Relaxed structures: Ta2NbP

The outermost plane of Nb on both faces of a (010) film of Ta2NbP was replaced by V, Zr or Mo. The film has 24 atoms in its cell. They relaxed, at the in-plane lattice that an earlier step gave it.

A (010) film of Ta2NbP, about 14 Å thick (on the ordered crystal's own axes), relaxed in PBEsol:
24
Lattice="7.9065 0 0 0 3.4021 0 0 0 26.478" pbc="T T F"
Nb 1.977 1.701 6.806
Ta 4.282 0 7.382
Ta 7.578 0 7.382
P 5.93 1.701 8.33
P 1.977 0 8.578
Ta 0.384 1.701 9.471
Ta 3.569 1.701 9.471
Nb 5.93 0 10.392
Nb 1.977 0 11.273
Ta 4.38 1.701 12.215
Ta 7.48 1.701 12.215
P 5.93 0 13.189
P 1.977 1.701 13.289
Ta 0.427 0 14.263
Ta 3.527 0 14.263
Nb 5.93 1.701 15.205
Nb 1.977 1.701 16.086
Ta 4.337 0 17.007
Ta 7.522 0 17.007
P 5.93 1.701 17.9
P 1.977 0 18.148
Ta 0.328 1.701 19.096
Ta 3.625 1.701 19.096
Nb 5.93 0 19.672

A (010) film of Ta2NbP, about 14 Å thick (on the ordered crystal's own axes), relaxed in r2SCAN:
24
Lattice="7.9065 0 0 0 3.4021 0 0 0 26.478" pbc="T T F"
Nb 1.977 1.701 6.715
Ta 4.285 0 7.321
Ta 7.575 0 7.321
P 5.93 1.701 8.276
P 1.977 0 8.502
Ta 0.389 1.701 9.419
Ta 3.564 1.701 9.419
Nb 5.93 0 10.381
Nb 1.977 0 11.224
Ta 4.381 1.701 12.208
Ta 7.479 1.701 12.208
P 5.93 0 13.197
P 1.977 1.701 13.281
Ta 0.428 0 14.27
Ta 3.525 0 14.27
Nb 5.93 1.701 15.254
Nb 1.977 1.701 16.097
Ta 4.342 0 17.059
Ta 7.518 0 17.059
P 5.93 1.701 17.976
P 1.977 0 18.202
Ta 0.332 1.701 19.157
Ta 3.622 1.701 19.157
Nb 5.93 0 19.763

A (010) film of Ta2NbP, about 14 Å thick (on the ordered crystal's own axes), with V for the outermost Nb, relaxed in PBEsol:
24
Lattice="7.9065 0 0 0 3.4021 0 0 0 25.8661" pbc="T T F"
V 1.977 1.701 6.668
Ta 4.239 0 7.089
Ta 7.621 0 7.089
P 5.93 1.701 7.995
P 1.977 0 8.27
Ta 0.388 1.701 9.175
Ta 3.565 1.701 9.175
Nb 5.93 0 10.074
Nb 1.977 0 10.975
Ta 4.381 1.701 11.908
Ta 7.479 1.701 11.908
P 5.93 0 12.879
P 1.977 1.701 12.987
Ta 0.428 0 13.958
Ta 3.525 0 13.958
Nb 5.93 1.701 14.892
Nb 1.977 1.701 15.792
Ta 4.341 0 16.691
Ta 7.519 0 16.691
P 5.93 1.701 17.596
P 1.977 0 17.871
Ta 0.286 1.701 18.777
Ta 3.668 1.701 18.777
V 5.93 0 19.199

A (010) film of Ta2NbP, about 14 Å thick (on the ordered crystal's own axes), with V for the outermost Nb, relaxed in r2SCAN:
24
Lattice="7.9065 0 0 0 3.4021 0 0 0 25.8661" pbc="T T F"
V 1.977 1.701 6.588
Ta 4.229 0 7.021
Ta 7.631 0 7.021
P 5.93 1.701 7.926
P 1.977 0 8.209
Ta 0.389 1.701 9.124
Ta 3.564 1.701 9.124
Nb 5.93 0 10.064
Nb 1.977 0 10.929
Ta 4.383 1.701 11.9
Ta 7.477 1.701 11.9
P 5.93 0 12.886
P 1.977 1.701 12.98
Ta 0.43 0 13.966
Ta 3.524 0 13.966
Nb 5.93 1.701 14.938
Nb 1.977 1.701 15.802
Ta 4.343 0 16.742
Ta 7.517 0 16.742
P 5.93 1.701 17.657
P 1.977 0 17.94
Ta 0.276 1.701 18.845
Ta 3.677 1.701 18.845
V 5.93 0 19.278

A (010) film of Ta2NbP, about 14 Å thick (on the ordered crystal's own axes), with Zr for the outermost Nb, relaxed in PBEsol:
24
Lattice="7.9065 0 0 0 3.4021 0 0 0 25.8661" pbc="T T F"
Zr 1.977 1.701 6.239
Ta 4.354 0 7.121
Ta 7.506 0 7.121
P 5.93 1.701 8.087
P 1.977 0 8.167
Ta 0.415 1.701 9.141
Ta 3.538 1.701 9.141
Nb 5.93 0 10.104
Nb 1.977 0 10.961
Ta 4.38 1.701 11.915
Ta 7.48 1.701 11.915
P 5.93 0 12.898
P 1.977 1.701 12.968
Ta 0.427 0 13.952
Ta 3.526 0 13.952
Nb 5.93 1.701 14.905
Nb 1.977 1.701 15.762
Ta 4.368 0 16.725
Ta 7.491 0 16.725
P 5.93 1.701 17.699
P 1.977 0 17.779
Ta 0.401 1.701 18.745
Ta 3.552 1.701 18.745
Zr 5.93 0 19.627

A (010) film of Ta2NbP, about 14 Å thick (on the ordered crystal's own axes), with Zr for the outermost Nb, relaxed in r2SCAN:
24
Lattice="7.9065 0 0 0 3.4021 0 0 0 25.8661" pbc="T T F"
Zr 1.977 1.701 6.135
Ta 4.365 0 7.058
Ta 7.494 0 7.058
P 5.93 1.701 8.043
P 1.977 0 8.089
Ta 0.419 1.701 9.087
Ta 3.534 1.701 9.087
Nb 5.93 0 10.09
Nb 1.977 0 10.914
Ta 4.382 1.701 11.907
Ta 7.478 1.701 11.907
P 5.93 0 12.905
P 1.977 1.701 12.961
Ta 0.428 0 13.959
Ta 3.525 0 13.959
Nb 5.93 1.701 14.953
Nb 1.977 1.701 15.777
Ta 4.373 0 16.779
Ta 7.487 0 16.779
P 1.977 0 17.823
P 5.93 1.701 17.777
Ta 0.412 1.701 18.808
Ta 3.541 1.701 18.808
Zr 5.93 0 19.731

A (010) film of Ta2NbP, about 14 Å thick (on the ordered crystal's own axes), with Mo for the outermost Nb, relaxed in PBEsol:
24
Lattice="7.9065 0 0 0 3.4021 0 0 0 25.8661" pbc="T T F"
Mo 1.977 1.701 6.65
Ta 4.244 0 7.065
Ta 7.616 0 7.065
P 5.93 1.701 7.983
P 1.977 0 8.335
Ta 0.366 1.701 9.18
Ta 3.588 1.701 9.18
Nb 5.93 0 10.07
Nb 1.977 0 10.986
Ta 4.378 1.701 11.904
Ta 7.482 1.701 11.904
P 5.93 0 12.868
P 1.977 1.701 12.998
Ta 0.424 0 13.962
Ta 3.529 0 13.962
Nb 5.93 1.701 14.881
Nb 1.977 1.701 15.797
Ta 4.319 0 16.686
Ta 7.541 0 16.686
P 5.93 1.701 17.531
P 1.977 0 17.884
Ta 0.291 1.701 18.801
Ta 3.663 1.701 18.801
Mo 5.93 0 19.216

A (010) film of Ta2NbP, about 14 Å thick (on the ordered crystal's own axes), with Mo for the outermost Nb, relaxed in r2SCAN:
24
Lattice="7.9065 0 0 0 3.4021 0 0 0 25.8661" pbc="T T F"
Mo 1.977 1.701 6.575
Ta 4.248 0 6.999
Ta 7.611 0 6.999
P 5.93 1.701 7.923
P 1.977 0 8.265
Ta 0.37 1.701 9.129
Ta 3.584 1.701 9.129
Nb 5.93 0 10.063
Nb 1.977 0 10.928
Ta 4.377 1.701 11.897
Ta 7.483 1.701 11.897
P 5.93 0 12.874
P 1.977 1.701 12.992
Ta 0.424 0 13.969
Ta 3.529 0 13.969
Nb 5.93 1.701 14.938
Nb 1.977 1.701 15.803
Ta 4.323 0 16.738
Ta 7.537 0 16.738
P 5.93 1.701 17.601
P 1.977 0 17.943
Ta 0.295 1.701 18.867
Ta 3.658 1.701 18.867
Mo 5.93 0 19.291
